Relaxed structures: HfTiCO

Superlattices of HfTiCO and HfSnCO were built with (10-10) interfaces. Each has n planes of Ti and then n of Sn, and n was varied. Each stands free: its atoms and lattice relaxed, so the two kinds of layer share one in-plane lattice. The two pure crystals are given unstrained, in the same structure.

Hf2TiSnC2O2 (Pm), 1 + 1 superlattice, relaxed in PBEsol (VASP):
{"group": "Pm", "cell": {"a": 5.997, "b": 3.192, "c": 6.163, "beta": 98.43}, "sites": [["C", "1a", 0.2193, 0, 0.7686], ["C", "1b", 0.2113, 0.5, 0.1764], ["Hf", "1a", 0.9697, 0, 0.0242], ["Hf", "1b", 0.0855, 0.5, 0.495], ["O", "1a", 0.902, 0, 0.3618], ["O", "1b", 0.7432, 0.5, 0.9225], ["Sn", "1a", 0.4673, 0, 0.3312], ["Ti", "1b", 0.4017, 0.5, 0.9204]]}

Hf2TiSnC2O2 (Pm), 2 + 2 superlattice, relaxed in r2SCAN (VASP):
{"group": "Pm", "cell": {"a": 6.521, "b": 3.203, "c": 10.287, "beta": 92.89}, "sites": [["C", "1a", 0.0354, 0, 0.2246], ["C", "1a", 0.4761, 0, 0.763], ["C", "1b", 0.3095, 0.5, 0.4537], ["C", "1b", 0.7334, 0.5, 0.0048], ["Hf", "1a", 0.5128, 0, 0.5511], ["Hf", "1a", 0.974, 0, 0.0042], ["Hf", "1b", 0.2817, 0.5, 0.2415], ["Hf", "1b", 0.7228, 0.5, 0.7793], ["O", "1a", 0.4404, 0, 0.168], ["O", "1a", 0.9815, 0, 0.796], ["O", "1b", 0.2227, 0.5, 0.979], ["O", "1b", 0.7134, 0.5, 0.5778], ["Sn", "1a", 0.0569, 0, 0.4654], ["Sn", "1b", 0.7816, 0.5, 0.2356], ["Ti", "1a", 0.4981, 0, 0.9757], ["Ti", "1b", 0.2596, 0.5, 0.7804]]}

Hf2TiSnC2O2 (Pm), 2 + 2 superlattice, relaxed in PBEsol (VASP):
{"group": "Pm", "cell": {"a": 6.468, "b": 3.186, "c": 10.131, "beta": 92.5}, "sites": [["C", "1a", 0.0336, 0, 0.2269], ["C", "1a", 0.4785, 0, 0.7635], ["C", "1b", 0.3032, 0.5, 0.4594], ["C", "1b", 0.7323, 0.5, 0.0046], ["Hf", "1a", 0.5122, 0, 0.5493], ["Hf", "1a", 0.9762, 0, 0.0039], ["Hf", "1b", 0.2786, 0.5, 0.2448], ["Hf", "1b", 0.7268, 0.5, 0.7774], ["O", "1a", 0.4421, 0, 0.1699], ["O", "1a", 0.9858, 0, 0.7922], ["O", "1b", 0.2279, 0.5, 0.9762], ["O", "1b", 0.7178, 0.5, 0.5727], ["Sn", "1a", 0.0492, 0, 0.4706], ["Sn", "1b", 0.7769, 0.5, 0.2373], ["Ti", "1a", 0.4982, 0, 0.9759], ["Ti", "1b", 0.2607, 0.5, 0.7755]]}

HfSnCO (R3m), relaxed in PBEsol (VASP):
{"group": "R3m", "cell": {"a": 3.287, "c": 21.241}, "sites": [["C", "3a", 0, 0, 0.2662], ["Hf", "3a", 0, 0, 0.9948], ["O", "3a", 0, 0, 0.7041], ["Sn", "3a", 0, 0, 0.5349]]}
